Monoclinic W4S7Te from first principles

The starting structure is that of WS2 (R3m), with 1/8 of the S replaced by Te in one ordered arrangement.

Method
The geometry is from PBE+D3(BJ) (VASP, 450 eV cutoff) under symmetry constraints. Single-point runs followed with the hybrid HSE06@PBE (GPAW). Values from the machine-learned potential PET-MAD-S 1.6+D3(BJ) follow a separate relaxation.

Computing times, on virtual CPUs of a shared server
Method | k-points | One run
PBE+D3(BJ) (VASP) | 5×5×4 | not given
HSE06@PBE (GPAW) | 3×3×2 | 3.6 min on 4 CPUs
PET-MAD-S 1.6+D3(BJ) | n/a | under 1 s on 1 CPU
One run is the wall time to compute the 12-atom cell from scratch, at fixed geometry with those k-points, plus any analysis of its bands, orbitals and charges, which differs between methods.

Spin-orbit coupling is left out of the properties listed below, though the crystal holds Te and W. The formation energy's elemental references include the S8 molecule. In PBE+D3(BJ), the conduction edge lies off the points of symmetry and was only roughly located, which at times puts the electron mass 10% or more off.

Structure
The crystal is monoclinic, Cm (No. 8), with a = 11.055 Å, b = 6.383 Å, c = 6.533 Å, β = 106.1°. Its sites are S 2a (0.2916, 0, 0.751), 4b (0.0413, 0.247, 0.743), 4b (0.1228, 0.250, 0.241), 2a (0.7918, 0, 0.741), 2a (0.8730, 0, 0.242); Te 2a (0.3831, 0, 0.304); W 2a (0.5010, 0, 0.991), 4b (0.2477, 0.254, 0.992), 2a (0.9986, 0, 0.993).

Stability
At 0 K, PET-MAD-S 1.6+D3(BJ) finds no imaginary vibration at the zone centre.

Properties
Property | Method and value
Band gap (eV) | PBE+D3(BJ) gives 0.91, HSE06@PBE gives 1.33
Formation energy (eV/atom) | PBE+D3(BJ) gives −0.823, PET-MAD-S 1.6+D3(BJ) gives −0.887
Volume per atom (Å³) | PBE+D3(BJ) gives 18.46, PET-MAD-S 1.6+D3(BJ) gives 19.06
Bulk modulus (GPa) | PET-MAD-S 1.6+D3(BJ) gives 53
Harmonic-mean electron mass (m_e) | PBE+D3(BJ) gives 0.538

In PBE+D3(BJ) the gap is indirect; the valence edge is mainly W d and S p; the conduction edge is mainly W d.